Relaxed structures: V4Rh5

Films of V4Rh5 were cut with (100) or (110) faces. Each has the bulk's composition, and bare surfaces. Indices refer to the conventional cell of the ordered crystal (I4/mmm). On the cubic axes of the simpler crystal in which V and Rh aren't told apart, (100) is of the type {110} and (110) is of the type {100}. The in-plane lattice was held at the bulk's, and all atoms relaxed.

V4Rh5 (I4/mmm), relaxed in PBEsol:
{"group": "I4/mmm", "cell": {"a": 8.003, "c": 3.748}, "sites": [["Rh", "2a", 0, 0, 0], ["Rh", "8h", 0.167, 0.167, 0.5], ["V", "8i", 0, 0.3219, 0]]}

V4Rh5 (I4/mmm), relaxed in r2SCAN+D3(BJ):
{"group": "I4/mmm", "cell": {"a": 8.005, "c": 3.75}, "sites": [["Rh", "2a", 0, 0, 0], ["Rh", "8h", 0.1671, 0.1671, 0.5], ["V", "8i", 0, 0.3218, 0]]}

The (100) surface of V4Rh5 (I4/mmm), 8.0 Å film, relaxed in r2SCAN:
18
Lattice="8.046 0 0 0 3.7664 0 0 0 19.8513" pbc="T T F"
Rh 2.313 0 6.617
Rh 5.733 0 6.617
V 0 0 6.686
Rh 4.023 1.883 7.837
V 1.38 1.883 7.985
V 6.666 1.883 7.985
Rh 2.658 0 9.221
Rh 5.388 0 9.221
V 0 0 9.485
V 4.023 1.883 10.367
Rh 1.365 1.883 10.631
Rh 6.681 1.883 10.631
V 2.643 0 11.866
V 5.403 0 11.866
Rh 0 0 12.014
Rh 1.71 1.883 13.234
V 4.023 1.883 13.165
Rh 6.336 1.883 13.234

The (100) surface of V4Rh5 (I4/mmm), 8.0 Å film, relaxed in PBEsol:
18
Lattice="8.0029 0 0 0 3.7475 0 0 0 19.8513" pbc="T T F"
V 0 0 6.75
Rh 2.355 0 6.651
Rh 5.648 0 6.651
Rh 4.001 1.874 7.849
V 1.393 1.874 7.991
V 6.61 1.874 7.991
Rh 2.657 0 9.237
Rh 5.346 0 9.237
V 0 0 9.455
V 4.001 1.874 10.396
Rh 1.344 1.874 10.614
Rh 6.658 1.874 10.614
V 2.608 0 11.86
V 5.395 0 11.86
Rh 0 0 12.002
V 4.001 1.874 13.101
Rh 1.647 1.874 13.2
Rh 6.356 1.874 13.2

The (100) surface of V4Rh5 (I4/mmm), 8.0 Å film, relaxed in r2SCAN+D3(BJ):
18
Lattice="8.0049 0 0 0 3.7497 0 0 0 19.8513" pbc="T T F"
Rh 2.305 0 6.613
Rh 5.7 0 6.613
V 0 0 6.654
Rh 4.002 1.875 7.832
V 1.359 1.875 7.986
V 6.646 1.875 7.986
Rh 2.636 0 9.215
Rh 5.368 0 9.215
V 0 0 9.493
V 4.002 1.875 10.358
Rh 1.366 1.875 10.636
Rh 6.639 1.875 10.636
V 2.643 0 11.865
V 5.362 0 11.865
Rh 0 0 12.019
Rh 1.698 1.875 13.238
V 4.002 1.875 13.197
Rh 6.307 1.875 13.238

The (110) surface of V4Rh5 (I4/mmm), 11.3 Å film, spin-polarized, relaxed in r2SCAN:
18
Lattice="3.7664 0 0 -1.8832 5.6894 0 0 0 22.4383" pbc="T T F"
Rh 0 0 6.434
V 1.883 1.771 6.571
V 0 3.918 6.571
Rh 1.883 0 8.366
Rh 0 1.917 8.389
Rh 1.883 3.773 8.389
V 1.883 1.833 10.194
V 0 3.856 10.194
Rh 0 0 10.287
Rh 1.883 0 12.151
V 0 1.833 12.244
V 1.883 3.856 12.244
Rh 1.883 1.917 14.049
Rh 0 3.773 14.049
Rh 0 0 14.073
V 0 1.771 15.867
V 1.883 3.918 15.867
Rh 1.883 0 16.004

The (110) surface of V4Rh5 (I4/mmm), 11.3 Å film, spin-polarized, relaxed in PBEsol:
18
Lattice="3.7475 0 0 -1.8738 5.6589 0 0 0 22.4383" pbc="T T F"
Rh 0 0 6.479
V 1.874 1.778 6.629
V 0 3.881 6.629
Rh 1.874 0 8.369
Rh 0 1.909 8.388
Rh 1.874 3.75 8.388
V 1.874 1.826 10.216
V 0 3.833 10.216
Rh 0 0 10.288
Rh 1.874 0 12.151
V 0 1.826 12.222
V 1.874 3.833 12.222
Rh 0 0 14.07
Rh 1.874 1.909 14.05
Rh 0 3.75 14.05
V 0 1.778 15.81
V 1.874 3.881 15.81
Rh 1.874 0 15.96

The (110) surface of V4Rh5 (I4/mmm), 11.3 Å film, spin-polarized, relaxed in r2SCAN+D3(BJ):
18
Lattice="3.7497 0 0 -1.8748 5.6603 0 0 0 22.4383" pbc="T T F"
Rh 0 0 6.437
V 1.875 1.768 6.577
V 0 3.892 6.577
Rh 1.875 0 8.373
Rh 0 1.906 8.398
Rh 1.875 3.754 8.398
V 1.875 1.826 10.2
V 0 3.834 10.2
Rh 0 0 10.29
Rh 1.875 0 12.148
V 0 1.826 12.238
V 1.875 3.834 12.238
Rh 1.875 1.906 14.04
Rh 0 3.754 14.04
Rh 0 0 14.065
V 0 1.768 15.861
V 1.875 3.892 15.861
Rh 1.875 0 16.001
